Computed properties of H6NiO3F3 (R3m)

This crystal was modelled from H6VO3F3 (R3m) by replacing V by Ni.

VASP relaxed the cell in PBEsol, with PBE PAW potentials (H, O, F, Ni), a 520 eV cutoff, Gaussian smearing of 0.1 eV. That geometry also served for r2SCAN (VASP). A copy was also relaxed with the machine-learned potential PET-OMat-S.

Computing times, on virtual CPUs of a shared Intel Xeon server
Method | k-points | One run
PBEsol (VASP) | 7×7×7 | 2.6 min on 2 CPUs
r2SCAN (VASP) | 7×7×7 | 6.6 min on 2 CPUs
HLE17 (VASP) | 7×7×7 | 38 min on 2 CPUs
HSE03 (VASP) | 4×4×4 | 6.6 min on 16 CPUs
PET-OMat-S | n/a | under 1 s on 1 CPU
One run is the wall time to compute the 13-atom cell from scratch, at fixed geometry with those k-points, plus any analysis of its bands, orbitals and charges, which differs between methods.

Optical values are for the mean permittivity over polarisations, from direct transitions, broadened by 0.1 eV or more, and lack excitons, local fields and phonons. They have a k-mesh of their own (10×10×10), which can leave them a few per cent off. In tests on transparent crystals, the index at 589 nm was typically 11% too high in PBEsol and 6% too high in r2SCAN. Where d or f shells are partly filled, semilocal DFT can put their empty levels several eV too low, or make an insulator a metal, and the spectrum is then far off. Bulk H6NiO3F3 was computed with parallel spins. At its relaxed geometry under PBEsol, one antiparallel start ends about 30 meV per magnetic atom higher, and no other order was tried.

Method | Formation energy (eV/atom) | Spin moment per atom (μB) | Volume per atom (Å³) | Reflectance at 589 nm (%)
PBEsol | −1.316 | 0.08 | 8.13 | 10.7
PET-OMat-S | n/a | n/a | 8.76 | n/a
r2SCAN | n/a | 0.08 | n/a | 8.0

It has no band gap in PBEsol, and the states at the Fermi level are mainly Ni d and O p. The hybrid HSE06 in the program VASP has no result, as it failed a test of convergence. PBEsol+DMFT in the program w2dynamics has no result, as its moments came out too far above those with which the cell was relaxed.

At 0 K, PET-OMat-S finds no imaginary vibration at the zone centre.

The crystal is trigonal (R3m). Its primitive cell in extended XYZ format, in Å:
13
Lattice="3.5141 2.0289 2.4704 -3.5141 2.0289 2.4704 0 -4.0577 2.4704" pbc="T T T"
H -0.84 -1.972 3.637
H 2.128 0.259 3.637
H -1.288 1.713 3.637
H 1.288 1.713 3.637
H 0.84 -1.972 3.637
H -2.128 0.259 3.637
O -2.199 1.27 3.66
O 0 -2.539 3.66
O 2.199 1.27 3.66
F 2.17 -1.253 3.889
F 0 2.506 3.889
F -2.17 -1.253 3.889
Ni 0 0 0.041